Crystal record: Li4Ti3Mn5O16 (Cm)

The starting structure is Materials Project mp-772971.

Method
VASP relaxed the atoms and the lattice in PBE+U, with PBE PAW potentials (Li_sv, O, Ti_pv, Mn_pv), a 520 eV cutoff, Gaussian smearing of 0.05 eV, U = 3.9 eV on Mn d and 5×5×3 k-points along the computed cell's own vectors. r2SCAN was run once at that geometry, with no U, from the same starting spins. The spins are collinear and spin–orbit coupling is left out, so no moment has an orbital part. An atom's moment is the part within a sphere round it, so the atoms' moments needn't add up to the cell's. In a test, such moments on V to Ni lay typically 0.2 to 0.4 μB from measured ordered moments. In a test, a search of spin orders like the one below ended with antiparallel spins for three in four known antiferromagnets, and with parallel ones for seven in eight ferromagnets.

Computing times, on virtual CPUs of a shared server
Method | k-points | Work | Runs | Total CPU time
PBE+U (VASP) | 5×5×3 | 1 cell of 28 atoms, relaxed | 7 | 6.2 h
r2SCAN (VASP) | 5×5×3 | 1 cell of 28 atoms, fixed geometry | 1 | 2.1 h
A total includes any relaxation, mostly from another method's geometry, and further runs for band edges, spin states, other properties or references, whose cells and meshes can differ.

A machine-learned potential finds that the relaxed structure, once disturbed, distorts and gains about 14 meV per atom or more. The PBE+U formation energy is against the pure elements, each relaxed by the same method but with no U on Mn. It includes the fitted corrections of Wang et al. (2021) that the Materials Project uses: −0.687 eV for each O and −1.668 eV for each Mn. In a test on known compounds, such values lay typically 0.05 eV per atom from measured enthalpies, and over 0.18 in one case of ten. It doesn't show whether the crystal is stable against other compounds.

Structure
The crystal is monoclinic (Cm). Its 28-atom cell in JSON:
{"lattice_angstrom": [[5.124, -2.9565, -0.0006], [5.124, 2.9565, -0.0006], [-0.4301, 0.0, 9.7399]], "species": ["Li", "Li", "Li", "Li", "O", "O", "O", "O", "O", "O", "O", "O", "O", "O", "O", "O", "O", "O", "O", "O", "Ti", "Ti", "Ti", "Mn", "Mn", "Mn", "Mn", "Mn"], "fractional": [[0.6767, 0.6767, 0.8955], [0.9887, 0.9887, 0.9966], [0.9871, 0.9871, 0.4955], [0.3362, 0.3362, 0.3877], [0.8411, 0.3112, 0.6082], [0.5151, 0.5151, 0.3285], [0.664, 0.664, 0.106], [0.9934, 0.9934, 0.3099], [0.0049, 0.0049, 0.8133], [0.3112, 0.8411, 0.6082], [0.9689, 0.5023, 0.3361], [0.5023, 0.9689, 0.3361], [0.151, 0.151, 0.1057], [0.8383, 0.8383, 0.6124], [0.4885, 0.0493, 0.8374], [0.0493, 0.4885, 0.8374], [0.3337, 0.3337, 0.6097], [0.6658, 0.1705, 0.0952], [0.4939, 0.4939, 0.8278], [0.1705, 0.6658, 0.0952], [0.8348, 0.3369, 0.2166], [0.3369, 0.8348, 0.2166], [0.1717, 0.1717, 0.71], [0.6669, 0.6669, 0.4901], [0.8286, 0.8286, 0.209], [0.3388, 0.3388, 0.9869], [0.6671, 0.1743, 0.7182], [0.1743, 0.6671, 0.7182]]}

Spin moments in μB, in the same order of atoms:
PBE+U: 0.00 0.00 0.00 0.00 −0.04 −0.01 −0.04 −0.03 −0.09 −0.04 0.00 0.00 0.01 −0.11 −0.08 −0.08 −0.07 −0.03 −0.03 −0.03 0.07 0.07 0.09 4.41 3.82 3.97 3.40 3.40
r2SCAN: 0.00 0.00 0.00 0.00 0.00 0.02 −0.02 −0.01 −0.04 0.00 0.03 0.03 0.02 −0.04 −0.03 −0.03 −0.01 0.01 0.07 0.01 0.08 0.08 0.10 4.26 3.66 3.85 3.18 3.18

Results
Property | Method and value
Net spin moment of the 28-atom cell | PBE+U gives 19.00 μB, r2SCAN gives 19.00 μB
Formation energy | PBE+U gives −2.548 eV/atom
Volume | PBE+U gives 10.54 Å³ per atom

In PBE+U the state given has parallel spins, and a gap at the computed k-points. Its spins started with sizes of 0.6 μB on Ti and 5 μB on Mn. The crystal was first relaxed from a start with parallel spins, and two other patterns of signs were then tried at that geometry. The first state is the one given. The nearest other had antiparallel spins that don't cancel, with a net moment of 5.00 μB for this cell, and lay 49 meV per atom of Mn above it. An order that wasn't tried may lie lower. The relaxation kept the symmetry of the atoms and their starting spins. Any distortions of under 0.02 Å were then averaged out.